Orthorhombic Zr3Fe3SnSi5 from first principles

The starting structure is that of ZrMnSi2 (Immm), with Mn replaced by Fe, and the Si on one of its sites replaced by Sn.

Method
VASP relaxed the atoms and the lattice in PBE, with PBE PAW potentials (Si, Fe_pv, Zr_sv, Sn_d), a 520 eV cutoff, Gaussian smearing of 0.1 eV and 5×5×5 k-points along the computed cell's own vectors. The spins are collinear and spin–orbit coupling is left out, so no moment has an orbital part. An atom's moment is the part within a sphere round it, so the atoms' moments needn't add up to the cell's. In a test, such moments on V to Ni lay typically 0.2 to 0.4 μB from measured ordered moments. In a test, a search of spin orders like the one below ended with antiparallel spins for three in four known antiferromagnets, and with parallel ones for seven in eight ferromagnets.

Computing times, on virtual CPUs of a shared Intel Xeon server
Method | k-points | Work | Runs | Total CPU time
PBE (VASP) | 5×5×5 | 1 cell of 24 atoms, relaxed | 9 | 11 h
A total includes any relaxation, mostly from another method's geometry, and further runs for band edges, spin states, other properties or references, whose cells and meshes can differ.

The PBE formation energy is against the pure elements, each relaxed by the same method, and has no fitted corrections. In a test on known compounds, such values lay typically 0.05 eV per atom from measured enthalpies, and over 0.18 in one case of ten. It doesn't show whether the crystal is stable against other compounds.

Results
Property | Method and value
Net spin moment of the 24-atom cell | PBE gives 0.00 μB
Formation energy | PBE gives −0.604 eV/atom
Volume | PBE gives 15.04 Å³ per atom

In PBE the state given has antiparallel spins that cancel, and no gap or one of under 0.1 eV. Its spins started with sizes of 3 μB on some of the Fe. The crystal was first relaxed from a start with parallel spins, and two other patterns of signs were then tried at that geometry. The lower lay 1 meV per atom of Fe below the first state, so it was relaxed in its turn and is the one given. The first had parallel spins, with a net moment of 4.20 μB for this cell. So small a difference leaves the true order open. The relaxation kept the symmetry of the atoms and their starting spins. Any distortions of under 0.02 Å were then averaged out.

Structure
The crystal is orthorhombic (Immm). Its 24-atom cell in extended XYZ format, in Å:
24
Lattice="-5.1544 0 0 0 8.0402 0 2.5772 -4.0201 -8.7105" pbc="T T T"
Si -1.249 0 0
Si -3.905 0 0
Si -3.837 4.02 0
Si -1.317 4.02 0
Si 0 4.02 -3.693
Si -2.577 0 -5.017
Si -2.577 6.809 -2.369
Si 0 -2.789 -6.341
Si 0 2.789 -6.341
Si -2.577 1.231 -2.369
Fe 1.289 -2.01 -4.355
Fe -1.289 -2.01 -4.355
Fe 1.289 2.01 -4.355
Fe -1.289 2.01 -4.355
Fe -2.577 1.936 0
Fe -2.577 6.105 0
Zr -2.577 -1.787 -7.112
Zr 0 5.807 -1.599
Zr 0 2.233 -1.599
Zr -2.577 1.787 -7.112
Zr 0 0 -6.247
Zr -2.577 4.02 -2.463
Sn -2.577 4.02 -5.377
Sn 0 0 -3.333

Spin moments in μB, in the same order of atoms:
PBE: 0.00 0.00 0.00 0.00 0.00 0.00 −0.01 −0.01 0.01 0.01 1.24 1.24 −1.24 −1.24 0.00 0.00 0.00 0.00 0.00 0.00 0.00 0.00 0.00 0.00